Relaxed structures: TaRhCoZn

One point defect at a time was put into TaRhCoZn: Co-on-Rh antisite; Zn-on-Rh antisite; Ta vacancy. The perfect cell has 32 atoms. Its lattice was held, and the atoms relaxed.

TaRhCoZn (I-4m2), relaxed in r2SCAN+rVV10:
{"group": "I-4m2", "cell": {"a": 4.003, "c": 6.717}, "sites": [["Co", "2c", 0, 0.5, 0.25], ["Rh", "2d", 0, 0.5, 0.75], ["Ta", "2a", 0, 0, 0], ["Zn", "2b", 0, 0, 0.5]]}

A neutral Co-on-Rh antisite in TaRhCoZn (I-4m2), 32-atom cell, relaxed in r2SCAN:
{"group": "I-4m2", "cell": {"a": 8.035, "c": 13.464}, "sites": [["Co", "2a", 0, 0, 0], ["Co", "2b", 0, 0, 0.5], ["Co", "2d", 0, 0.5, 0.75], ["Co", "4f", 0, 0.5, 0.0003], ["Co", "8h", 0.2484, 0.2516, 0.75], ["Rh", "2c", 0, 0.5, 0.25], ["Rh", "4e", 0, 0, 0.2494], ["Rh", "8g", 0.2494, 0.2494, 0.5], ["Ta", "8i", 0, 0.2492, 0.3753], ["Ta", "8i", 0, 0.255, 0.8727], ["Zn", "8i", 0, 0.2489, 0.1244], ["Zn", "8i", 0, 0.2537, 0.628]]}

A neutral Co-on-Rh antisite in TaRhCoZn (I-4m2), 32-atom cell, relaxed in PBEsol:
{"group": "I-4m2", "cell": {"a": 7.968, "c": 13.524}, "sites": [["Co", "2a", 0, 0, 0], ["Co", "2b", 0, 0, 0.5], ["Co", "2d", 0, 0.5, 0.75], ["Co", "4f", 0, 0.5, 0.0003], ["Co", "8h", 0.2486, 0.2514, 0.75], ["Rh", "2c", 0, 0.5, 0.25], ["Rh", "4e", 0, 0, 0.2496], ["Rh", "8g", 0.2496, 0.2496, 0.5], ["Ta", "8i", 0, 0.2493, 0.3754], ["Ta", "8i", 0, 0.2549, 0.8726], ["Zn", "8i", 0, 0.2488, 0.1245], ["Zn", "8i", 0, 0.2536, 0.6279]]}

A neutral Co-on-Rh antisite in TaRhCoZn (I-4m2), 32-atom cell, relaxed in r2SCAN+rVV10:
{"group": "I-4m2", "cell": {"a": 8.006, "c": 13.434}, "sites": [["Co", "2a", 0, 0, 0], ["Co", "2b", 0, 0, 0.5], ["Co", "2d", 0, 0.5, 0.75], ["Co", "4f", 0, 0.5, 0.0004], ["Co", "8h", 0.2485, 0.2515, 0.75], ["Rh", "2c", 0, 0.5, 0.25], ["Rh", "4e", 0, 0, 0.2494], ["Rh", "8g", 0.2494, 0.2494, 0.5], ["Ta", "8i", 0, 0.2492, 0.3753], ["Ta", "8i", 0, 0.255, 0.8727], ["Zn", "8i", 0, 0.2489, 0.1244], ["Zn", "8i", 0, 0.2537, 0.6279]]}

A neutral Zn-on-Rh antisite in TaRhCoZn (I-4m2), 32-atom cell, relaxed in r2SCAN:
{"group": "I-4m2", "cell": {"a": 8.035, "c": 13.464}, "sites": [["Co", "2a", 0, 0, 0], ["Co", "2b", 0, 0, 0.5], ["Co", "4f", 0, 0.5, 0.5026], ["Co", "8h", 0.2495, 0.2505, 0.75], ["Rh", "2c", 0, 0.5, 0.25], ["Rh", "4e", 0, 0, 0.2517], ["Rh", "8g", 0.2494, 0.2494, 0.5], ["Ta", "8i", 0, 0.2445, 0.8761], ["Ta", "8i", 0, 0.25, 0.375], ["Zn", "2d", 0, 0.5, 0.75], ["Zn", "8i", 0, 0.2517, 0.125], ["Zn", "8i", 0, 0.2546, 0.6271]]}

A neutral Zn-on-Rh antisite in TaRhCoZn (I-4m2), 32-atom cell, relaxed in PBEsol:
{"group": "I-4m2", "cell": {"a": 7.968, "c": 13.524}, "sites": [["Co", "2a", 0, 0, 0], ["Co", "2b", 0, 0, 0.5], ["Co", "4f", 0, 0.5, 0.5024], ["Co", "8h", 0.2493, 0.2507, 0.75], ["Rh", "2c", 0, 0.5, 0.25], ["Rh", "4e", 0, 0, 0.2514], ["Rh", "8g", 0.2494, 0.2494, 0.5], ["Ta", "8i", 0, 0.2446, 0.8764], ["Ta", "8i", 0, 0.2498, 0.375], ["Zn", "2d", 0, 0.5, 0.75], ["Zn", "8i", 0, 0.2517, 0.125], ["Zn", "8i", 0, 0.2544, 0.6268]]}

A neutral Zn-on-Rh antisite in TaRhCoZn (I-4m2), 32-atom cell, relaxed in r2SCAN+rVV10:
{"group": "I-4m2", "cell": {"a": 8.006, "c": 13.434}, "sites": [["Co", "2a", 0, 0, 0], ["Co", "2b", 0, 0, 0.5], ["Co", "4f", 0, 0.5, 0.5025], ["Co", "8h", 0.2495, 0.2505, 0.75], ["Rh", "2c", 0, 0.5, 0.25], ["Rh", "4e", 0, 0, 0.2516], ["Rh", "8g", 0.2494, 0.2494, 0.5], ["Ta", "8i", 0, 0.2447, 0.8761], ["Ta", "8i", 0, 0.25, 0.3751], ["Zn", "2d", 0, 0.5, 0.75], ["Zn", "8i", 0, 0.2516, 0.125], ["Zn", "8i", 0, 0.2546, 0.6271]]}

A neutral Ta vacancy in TaRhCoZn (I-4m2), 32-atom cell, relaxed in r2SCAN:
{"group": "I-4m2", "cell": {"a": 8.035, "c": 13.464}, "sites": [["Co", "8i", 0, 0.2479, 0.623], ["Co", "8i", 0, 0.2497, 0.1274], ["Rh", "8i", 0, 0.2455, 0.8743], ["Rh", "8i", 0, 0.2495, 0.3768], ["Ta", "2b", 0, 0, 0.5], ["Ta", "4f", 0, 0.5, 0.5017], ["Ta", "8h", 0.2498, 0.2502, 0.25], ["Zn", "2c", 0, 0.5, 0.25], ["Zn", "2d", 0, 0.5, 0.75], ["Zn", "4e", 0, 0, 0.2506], ["Zn", "8g", 0.2423, 0.2423, 0]]}

A neutral Ta vacancy in TaRhCoZn (I-4m2), 32-atom cell, relaxed in PBEsol:
{"group": "I-4m2", "cell": {"a": 7.968, "c": 13.524}, "sites": [["Co", "8i", 0, 0.2482, 0.6231], ["Co", "8i", 0, 0.2486, 0.127], ["Rh", "8i", 0, 0.2438, 0.8747], ["Rh", "8i", 0, 0.2498, 0.3768], ["Ta", "2b", 0, 0, 0.5], ["Ta", "4f", 0, 0.5, 0.5021], ["Ta", "8h", 0.2498, 0.2502, 0.25], ["Zn", "2c", 0, 0.5, 0.25], ["Zn", "2d", 0, 0.5, 0.75], ["Zn", "4e", 0, 0, 0.2512], ["Zn", "8g", 0.2425, 0.2425, 0]]}

A neutral Ta vacancy in TaRhCoZn (I-4m2), 32-atom cell, relaxed in r2SCAN+rVV10:
{"group": "I-4m2", "cell": {"a": 8.006, "c": 13.434}, "sites": [["Co", "8i", 0, 0.248, 0.6231], ["Co", "8i", 0, 0.2493, 0.127], ["Rh", "8i", 0, 0.2447, 0.8747], ["Rh", "8i", 0, 0.2496, 0.3767], ["Ta", "2b", 0, 0, 0.5], ["Ta", "4f", 0, 0.5, 0.5018], ["Ta", "8h", 0.2499, 0.2501, 0.25], ["Zn", "2c", 0, 0.5, 0.25], ["Zn", "2d", 0, 0.5, 0.75], ["Zn", "4e", 0, 0, 0.2507], ["Zn", "8g", 0.2425, 0.2425, 0]]}
